Relaxed structures: TaNbMo2C2

In TaNbMo2C2, every Ta atom was replaced by Cr or Hf. Each began in the structure of TaNbMo2C2, and the atoms and the lattice relaxed within its symmetry.

TaNbMo2C2 (P3m1), relaxed in PBEsol (VASP):
{"group": "P3m1", "cell": {"a": 3.08, "c": 9.467}, "sites": [["C", "1b", "1/3", "2/3", 0.0028], ["C", "1b", "1/3", "2/3", 0.5042], ["Mo", "1c", "2/3", "1/3", 0.123], ["Mo", "1c", "2/3", "1/3", 0.6238], ["Nb", "1a", 0, 0, 0.3738], ["Ta", "1a", 0, 0, 0.8725]]}

TaNbMo2C2 (P3m1), relaxed in WC (Quantum ESPRESSO):
{"group": "P3m1", "cell": {"a": 3.086, "c": 9.479}, "sites": [["C", "1b", "1/3", "2/3", 0.0027], ["C", "1b", "1/3", "2/3", 0.5044], ["Mo", "1c", "2/3", "1/3", 0.123], ["Mo", "1c", "2/3", "1/3", 0.624], ["Nb", "1a", 0, 0, 0.3736], ["Ta", "1a", 0, 0, 0.8723]]}

TaNbMo2C2 (P3m1), relaxed in PBE (CP2K):
{"group": "P3m1", "cell": {"a": 3.11, "c": 9.566}, "sites": [["C", "1b", "1/3", "2/3", 0.0012], ["C", "1b", "1/3", "2/3", 0.5048], ["Mo", "1c", "2/3", "1/3", 0.1223], ["Mo", "1c", "2/3", "1/3", 0.6246], ["Nb", "1a", 0, 0, 0.374], ["Ta", "1a", 0, 0, 0.8731]]}

HfNbMo2C2 (P3m1), relaxed in WC (Quantum ESPRESSO):
{"group": "P3m1", "cell": {"a": 3.102, "c": 9.704}, "sites": [["C", "1b", "1/3", "2/3", 0.01], ["C", "1b", "1/3", "2/3", 0.5003], ["Hf", "1a", 0, 0, 0.872], ["Mo", "1c", "2/3", "1/3", 0.1291], ["Mo", "1c", "2/3", "1/3", 0.6161], ["Nb", "1a", 0, 0, 0.3726]]}

HfNbMo2C2 (P3m1), relaxed in r2SCAN (VASP):
{"group": "P3m1", "cell": {"a": 3.12, "c": 9.746}, "sites": [["C", "1b", "1/3", "2/3", 0.0087], ["C", "1b", "1/3", "2/3", 0.5017], ["Hf", "1a", 0, 0, 0.8721], ["Mo", "1c", "2/3", "1/3", 0.1282], ["Mo", "1c", "2/3", "1/3", 0.6172], ["Nb", "1a", 0, 0, 0.3719]]}

HfNbMo2C2 (P3m1), relaxed in PBE (CP2K):
{"group": "P3m1", "cell": {"a": 3.13, "c": 9.781}, "sites": [["C", "1b", "1/3", "2/3", 0.0086], ["C", "1b", "1/3", "2/3", 0.5007], ["Hf", "1a", 0, 0, 0.8727], ["Mo", "1c", "2/3", "1/3", 0.1285], ["Mo", "1c", "2/3", "1/3", 0.6167], ["Nb", "1a", 0, 0, 0.3728]]}

CrNbMo2C2 (P3m1), held on the lattice of TaNbMo2C2, relaxed in PBEsol (VASP):
{"group": "P3m1", "cell": {"a": 3.08, "c": 9.467}, "sites": [["C", "1b", "1/3", "2/3", 0.5109], ["C", "1b", "1/3", "2/3", 0.9851], ["Cr", "1a", 0, 0, 0.883], ["Mo", "1c", "2/3", "1/3", 0.1104], ["Mo", "1c", "2/3", "1/3", 0.6329], ["Nb", "1a", 0, 0, 0.3778]]}
